Relaxed structures: TaW6Mo

Shear strain was applied to TaW6Mo between [0001] and [1-100]. The strain is the decrease of the right angle between them, in hundredths of a radian. Indices refer to the conventional cell of the ordered crystal (R-3m). On the cubic axes of the simpler crystal in which Mo and Ta aren't told apart, [0001] is of the type <111> and [1-100] is of the type <211>. Only the atoms relaxed in the strained cells.

TaW6Mo (R-3m), relaxed in LAK (VASP):
{"group": "R-3m", "cell": {"a": 4.534, "c": 22.172}, "sites": [["Mo", "3a", 0, 0, 0], ["Ta", "3b", 0, 0, 0.5], ["W", "6c", 0, 0, 0.1236], ["W", "6c", 0, 0, 0.25], ["W", "6c", 0, 0, 0.3737]]}

TaW6Mo (R-3m), +2.25% shear strain between [0001] and [1-100], relaxed in r2SCAN (VASP):
{"group": "C2/m", "cell": {"a": 7.806, "b": 4.506, "c": 7.736, "beta": 108.36}, "sites": [["Mo", "2a", 0, 0, 0], ["Ta", "2d", 0, 0.5, 0.5], ["W", "4i", 0.1238, 0, 0.3714], ["W", "4i", 0.1262, 0.5, 0.8784], ["W", "4i", 0.25, 0.5, 0.2499]]}

TaW6Mo (R-3m), +2.25% shear strain between [0001] and [1-100], relaxed in PBEsol (GPAW):
{"group": "C2/m", "cell": {"a": 7.758, "b": 4.479, "c": 7.689, "beta": 108.36}, "sites": [["Mo", "2a", 0, 0, 0], ["Ta", "2d", 0, 0.5, 0.5], ["W", "4i", 0.1238, 0, 0.3715], ["W", "4i", 0.1262, 0.5, 0.8783], ["W", "4i", 0.25, 0.5, 0.2496]]}

TaW6Mo (R-3m), +4.5% shear strain between [0001] and [1-100], relaxed in r2SCAN (VASP):
{"group": "C2/m", "cell": {"a": 7.807, "b": 4.506, "c": 7.681, "beta": 107.21}, "sites": [["Mo", "2a", 0, 0, 0], ["Ta", "2d", 0, 0.5, 0.5], ["W", "4i", 0.1237, 0, 0.3714], ["W", "4i", 0.1263, 0.5, 0.8785], ["W", "4i", 0.2499, 0, 0.7501]]}

TaW6Mo (R-3m), +4.5% shear strain between [0001] and [1-100], relaxed in PBEsol (GPAW):
{"group": "C2/m", "cell": {"a": 7.759, "b": 4.479, "c": 7.635, "beta": 107.2}, "sites": [["Mo", "2a", 0, 0, 0], ["Ta", "2d", 0, 0.5, 0.5], ["W", "4i", 0.1238, 0, 0.3715], ["W", "4i", 0.1262, 0.5, 0.8784], ["W", "4i", 0.2499, 0, 0.7503]]}

TaW6Mo (R-3m), +6.75% shear strain between [0001] and [1-100], relaxed in r2SCAN (VASP):
{"group": "C2/m", "cell": {"a": 7.81, "b": 4.506, "c": 7.628, "beta": 106.04}, "sites": [["Mo", "2a", 0, 0, 0], ["Ta", "2d", 0, 0.5, 0.5], ["W", "4i", 0.1237, 0, 0.3714], ["W", "4i", 0.1264, 0.5, 0.8785], ["W", "4i", 0.2498, 0, 0.75]]}

TaW6Mo (R-3m), +6.75% shear strain between [0001] and [1-100], relaxed in PBEsol (GPAW):
{"group": "C2/m", "cell": {"a": 7.761, "b": 4.479, "c": 7.581, "beta": 106.04}, "sites": [["Mo", "2a", 0, 0, 0], ["Ta", "2d", 0, 0.5, 0.5], ["W", "4i", 0.1238, 0, 0.3715], ["W", "4i", 0.1262, 0.5, 0.8784], ["W", "4i", 0.2498, 0, 0.7502]]}

TaW6Mo (R-3m), +6.75% shear strain between [0001] and [1-100], relaxed in LAK (VASP):
{"group": "C2/m", "cell": {"a": 7.859, "b": 4.535, "c": 7.677, "beta": 106.04}, "sites": [["Mo", "2a", 0, 0, 0], ["Ta", "2d", 0, 0.5, 0.5], ["W", "4i", 0.1237, 0, 0.3708], ["W", "4i", 0.1269, 0.5, 0.8791], ["W", "4i", 0.2499, 0, 0.7498]]}
